Computed properties of La2Si3N4O3 (P-421m)

The starting structure is that of Y2Si3N4O3 (P-42_1m), with Y replaced by La.

The DFT code relaxed the cell in PBE, with the DFT code's soft PAW datasets, plane waves to 420 eV, Gaussian smearing of 0.02 eV. That geometry also served for the hybrid PBE0. A copy was also relaxed with the machine-learned potential MACE-MPA-0 and r2SCAN.

Computing times, on virtual CPUs of a shared Intel Xeon (Granite Rapids) server
Method | k-points | One run
PBE | 3×3×4 | 1.8 min on 1 CPU
r2SCAN | 3×3×4 | 54 s on 1 CPU
PBE0 | 2×2×2 | 3 min on 2 CPUs
MACE-MPA-0 | n/a | under 1 s on 1 CPU
One run is the wall time to compute the 24-atom cell from scratch, at fixed geometry with those k-points, plus any analysis of its bands, orbitals and charges, which differs between methods.

Property | Method and value
Band gap (eV) | PBE gives 2.92, PBE0 gives 4.82, r2SCAN gives 3.29
Formation energy (eV/atom) | PBE gives −2.058, MACE-MPA-0 gives −2.207, r2SCAN gives −2.324
Volume per atom (Å³) | PBE gives 13.19, MACE-MPA-0 gives 13.08, r2SCAN gives 12.96
Bulk modulus (GPa) | PBE gives 149, MACE-MPA-0 gives 158, r2SCAN gives 163
Harmonic-mean electron mass (m_e) | PBE gives 1.196, r2SCAN gives 1.063
Harmonic-mean hole mass (m_e) | PBE gives 1.46, r2SCAN gives 1.38
Shear modulus (GPa) | PBE gives 81, MACE-MPA-0 gives 81, r2SCAN gives 89
Debye temperature from elasticity (K) | PBE gives 572, MACE-MPA-0 gives 572, r2SCAN gives 597
Highest TO phonon at Γ (cm⁻¹) | PBE gives 986, MACE-MPA-0 gives 1013, r2SCAN gives 1024

In PBE the gap is indirect; the valence edge is mainly N p.

At 0 K, PBE finds no imaginary vibration at the zone centre.

Tetragonal, P-421m (No. 113), with a = 7.828 Å, c = 5.166 Å
N 8f (0.170, 0.076, 0.192)
O 4e (0.133, 0.633, 0.272), 2c (1/2, 0, 0.162)
Si 4e (0.355, 0.145, 0.048), 2a (0, 0, 0)
La 4e (0.171, 0.329, 0.497)